Tetragonal Hg4LaCd from first principles

Hg4LaCd was built from Mg4ScAg (P4/mmm) by replacing Sc by La, then replacing Ag by Cd, then replacing Mg by Hg.

r2SCAN: meta-GGA DFT (our DFT code), gave the structure
HSE06: hybrid DFT (our DFT code), relaxed for itself
PBEsol: plane-wave DFT (our DFT code), relaxed for itself
PET-OMAD-S: machine-learned potential, relaxed for itself

Computing times, on virtual CPUs of a shared AMD EPYC server
Method | k-points | One run
r2SCAN (our DFT code) | 10×10×3 | 31 s on 1 CPU
r2SCAN (VASP) | 10×10×3 | not given
PBEsol (our DFT code) | 10×10×3 | 28 s on 1 CPU
SCAN (VASP) | 10×10×3 | not given
OFR2 (VASP) | 10×10×3 | not given
HSE06 (our DFT code) | 8×8×3 | 49 s on 4 CPUs
PET-OMAD-S | n/a | under 1 s on 1 CPU
One run is the wall time to compute the 6-atom cell from scratch, at fixed geometry with those k-points, plus any analysis of its bands, orbitals and charges, which differs between methods.

The cell's proportions changed by 25% as it relaxed. HSE06 tends to make a metal's bands too wide and its moments too large, so a GGA is often nearer to measurement. The density of states is a broadened average over interpolated bands, and can be 20% or more from the value at the Fermi level itself.

data_Hg4LaCd
_symmetry_space_group_name_H-M 'P4/mmm'
_symmetry_Int_Tables_number 123
_cell_length_a 3.864
_cell_length_b 3.864
_cell_length_c 10.107
_cell_angle_alpha 90
_cell_angle_beta 90
_cell_angle_gamma 90
loop_
_atom_site_label
_atom_site_fract_x
_atom_site_fract_y
_atom_site_fract_z
Hg1 0 0 0.3461
Hg2 0.5 0.5 0.1921
La1 0 0 0
Cd1 0.5 0.5 0.5

At 0 K, r2SCAN finds no imaginary vibration at the zone centre.

Property | r2SCAN | HSE06 | PBEsol | PET-OMAD-S
Formation energy (eV/atom) | −0.253 | −0.263 | −0.273 | −0.303
Volume per atom (Å³) | 25.15 | 25.29 | 23.89 | 24.04
Bulk modulus (GPa) | n/a | 43 | 57 | 51
Density of states at E_F (states/eV per atom) | 0.59 | 0.49 | 0.57 | n/a
Shear modulus (GPa) | n/a | n/a | 8 | 6
Highest phonon at Γ (cm⁻¹) | 104 | 105 | 111 | 105

It has no band gap in r2SCAN, and the states at the Fermi level are mainly La d and Hg p. It has none in HSE06 either. Local-orbital PBEsol in the program SIESTA disagrees on the bulk modulus, giving 98 GPa.